Relaxed structures: WCoSi4

One point defect at a time was put into WCoSi4: Co interstitial; W interstitial. The perfect cell has 24 atoms. Its lattice was held, and the atoms relaxed.

A neutral Co interstitial in WCoSi4 (P4/mmm), 24-atom cell, spin-polarized, relaxed in PBEsol (GPAW):
25
Lattice="0 7.056 0 -7.056 0 0 3.528 3.528 6.7317" pbc="T T T"
Co -3.51 0.016 0.007
Co -7.043 3.549 0.007
Co -3.511 3.549 0.084
Si 0.015 1.757 1.389
Si 0.015 5.337 1.393
Si -5.303 7.074 1.389
Si -1.722 7.074 1.393
Si -3.512 1.779 1.548
Si -5.281 3.547 1.548
Si -1.745 3.547 1.554
Si -3.512 5.314 1.554
W -1.614 5.445 3.341
W 1.645 5.444 3.338
W -1.615 8.704 3.338
W 1.646 8.705 3.336
Co -3.511 3.548 3.948
Si -1.651 3.546 5.203
Si 1.681 3.546 5.198
Si -3.513 5.408 5.203
Si -3.513 8.74 5.198
Si 0.016 5.339 5.311
Si -1.72 7.075 5.311
Si 1.75 7.075 5.306
Si 0.016 8.81 5.306
Co -3.515 3.545 6.571

A neutral W interstitial in WCoSi4 (P4/mmm), 24-atom cell, relaxed in PBEsol (GPAW):
{"group": "I4/mmm", "cell": {"a": 7.056, "c": 13.463}, "sites": [["Co", "4d", 0, 0.5, 0.25], ["Co", "4e", 0, 0, 0.2758], ["Si", "16n", 0, 0.2416, 0.1519], ["Si", "16n", 0, 0.2685, 0.3716], ["W", "2b", 0, 0, 0.5], ["W", "8h", 0.209, 0.209, 0]]}
